Computed properties of In3Ga3B2N8 (P3m1)

The starting structure is that of InN (P6_3mc), with 3/8 of the In replaced by Ga and 1/4 of the In replaced by B in one ordered arrangement.

Method
VASP relaxed the cell in PBE, with PBE PAW potentials (B, N, Ga_d, In_d), a 520 eV cutoff, Gaussian smearing of 0.02 eV. A copy was also relaxed with the machine-learned potential MACE-MPA-0.

Computing times, on virtual CPUs of a shared server
Method | k-points | One run
PBE (VASP) | 9×9×1 | 4.3 min on 1 CPU
MACE-MPA-0 | n/a | under 1 s on 1 CPU
One run is the wall time to compute the 16-atom cell from scratch, at fixed geometry with those k-points, plus any analysis of its bands, orbitals and charges, which differs between methods.

A machine-learned potential finds that this structure, once disturbed, distorts and gains at least 233 meV per atom.

Properties
Property | Method and value
Band gap (eV) | PBE gives 0.05
Formation energy (eV/atom) | PBE gives 0.004, MACE-MPA-0 gives −0.057
Volume per atom (Å³) | PBE gives 11.89, MACE-MPA-0 gives 11.76

The PBE gap is so narrow that the bands may be crossed or inverted. The hybrid HSE06@PBE in the program GPAW has no result, as it needs a gap in the underlying bands, and they have none.

Stability
At 0 K, MACE-MPA-0 finds it unstable, with imaginary vibration at the zone centre (down to 134i cm⁻¹).

Structure
data_In3Ga3B2N8
_symmetry_space_group_name_H-M 'P3m1'
_symmetry_Int_Tables_number 156
_cell_length_a 3.215
_cell_length_b 3.215
_cell_length_c 21.25
_cell_angle_alpha 90
_cell_angle_beta 90
_cell_angle_gamma 120
loop_
_atom_site_label
_atom_site_fract_x
_atom_site_fract_y
_atom_site_fract_z
B1 0.3333 0.6667 0.1229
B2 0.3333 0.6667 0.882
N1 0.3333 0.6667 0.1921
N2 0 0 0.098
N3 0.3333 0.6667 0.4608
N4 0 0 0.3383
N5 0.3333 0.6667 0.7319
N6 0 0 0.6081
N7 0.3333 0.6667 0.9513
N8 0 0 0.8566
Ga1 0.3333 0.6667 0.3712
Ga2 0.3333 0.6667 0.641
Ga3 0 0 0.7652
In1 0 0 0.9963
In2 0 0 0.2372
In3 0 0 0.507